Relaxed structures: CsTlF3

In CsTlF3, every F atom was replaced by Cl or Br. Each began in the structure of CsTlF3, and the atoms and the lattice relaxed within its symmetry.

CsTlF3 (Fm-3m), unstable to distortion according to a learned potential, relaxed in r2SCAN (VASP):
{"group": "Fm-3m", "cell": {"a": 9.568}, "sites": [["Cs", "8c", 0.25, 0.25, 0.25], ["F", "24e", 0, 0, 0.2275], ["Tl", "4a", 0, 0, 0], ["Tl", "4b", 0, 0, 0.5]]}

CsTlF3 (Fm-3m), unstable to distortion according to a learned potential, relaxed in PBEsol (VASP):
{"group": "Fm-3m", "cell": {"a": 9.521}, "sites": [["Cs", "8c", 0.25, 0.25, 0.25], ["F", "24e", 0, 0, 0.2291], ["Tl", "4a", 0, 0, 0], ["Tl", "4b", 0, 0, 0.5]]}

CsTlF3 (Fm-3m), unstable to distortion according to a learned potential, relaxed in vdW-DF2 (SIESTA):
{"group": "Fm-3m", "cell": {"a": 9.823}, "sites": [["Cs", "8c", 0.25, 0.25, 0.25], ["F", "24e", 0, 0, 0.2295], ["Tl", "4a", 0, 0, 0], ["Tl", "4b", 0, 0, 0.5]]}

CsTlCl3 (Fm-3m), unstable to distortion according to a learned potential, relaxed in vdW-DF2 (SIESTA):
{"group": "Fm-3m", "cell": {"a": 11.514}, "sites": [["Cl", "24e", 0, 0, 0.2371], ["Cs", "8c", 0.25, 0.25, 0.25], ["Tl", "4a", 0, 0, 0], ["Tl", "4b", 0, 0, 0.5]]}

CsTlBr3 (Fm-3m), unstable to distortion according to a learned potential, relaxed in r2SCAN (VASP):
{"group": "Fm-3m", "cell": {"a": 11.691}, "sites": [["Br", "24e", 0, 0, 0.2371], ["Cs", "8c", 0.25, 0.25, 0.25], ["Tl", "4a", 0, 0, 0], ["Tl", "4b", 0, 0, 0.5]]}

CsTlBr3 (Fm-3m), unstable to distortion according to a learned potential, relaxed in PBEsol (VASP):
{"group": "Fm-3m", "cell": {"a": 11.526}, "sites": [["Br", "24e", 0, 0, 0.24], ["Cs", "8c", 0.25, 0.25, 0.25], ["Tl", "4a", 0, 0, 0], ["Tl", "4b", 0, 0, 0.5]]}

CsTlBr3 (Fm-3m), unstable to distortion according to a learned potential, relaxed in vdW-DF2 (SIESTA):
{"group": "Fm-3m", "cell": {"a": 12.097}, "sites": [["Br", "24e", 0, 0, 0.2407], ["Cs", "8c", 0.25, 0.25, 0.25], ["Tl", "4a", 0, 0, 0], ["Tl", "4b", 0, 0, 0.5]]}
